Relaxed structures: LiNbO3

The amount of Mn in LiNbO3 was varied, by putting it in place of one Li atom in cells of 40 and 20 atoms. In each cell the atoms and the lattice relaxed.

Mn substituting for Li in LiNbO3 (R3c), 12.5% Mn, spin-polarized, relaxed in PBE (Quantum ESPRESSO):
{"group": "R3", "cell": {"a": 10.427, "c": 14.028}, "sites": [["Li", "3a", 0, 0, 0.2168], ["Li", "9b", 0.0001, 0.5013, 0.2212], ["Li", "9b", 0.0012, 0.5021, 0.7201], ["Mn", "3a", 0, 0, 0.7179], ["Nb", "3a", 0, 0, 0.5058], ["Nb", "3a", 0, 0, 0.9983], ["Nb", "9b", 0.0078, 0.5012, 0.0039], ["Nb", "9b", 0.1692, 0.8303, 0.8353], ["O", "9b", 0.0233, 0.853, 0.9359], ["O", "9b", 0.0236, 0.3521, 0.9357], ["O", "9b", 0.0253, 0.1705, 0.4337], ["O", "9b", 0.0257, 0.6692, 0.4347], ["O", "9b", 0.1466, 0.6718, 0.9343], ["O", "9b", 0.148, 0.4776, 0.4364], ["O", "9b", 0.1612, 0.0181, 0.1027], ["O", "9b", 0.164, 0.141, 0.6017]]}

Mn substituting for Li in LiNbO3 (R3c), 25% Mn, spin-polarized, relaxed in PBE (Quantum ESPRESSO):
20
Lattice="-2.6177 4.534 0 2.6177 4.534 0 -2.6177 1.5113 -9.3623" pbc="T T T"
Nb 0 6.045 -9.31
Mn -2.618 7.557 -8.584
O -1.985 2.987 -7.953
O -1.594 5.856 -7.953
O -1.656 9.294 -7.953
Nb -2.618 4.534 -6.859
Li 0 6.045 -6.264
O -1.019 4.332 -5.622
O -3.242 6.02 -5.622
O -0.974 7.784 -5.622
Nb 0 3.023 -4.601
Li -2.618 4.534 -3.852
O -1.6 2.833 -3.28
O 0.635 4.503 -3.28
O -1.653 6.266 -3.28
Nb 0 6.045 -2.33
Li 0 3.023 -1.567
O -0.958 4.765 -0.929
O 1.588 5.856 -0.929
O -0.63 7.515 -0.929
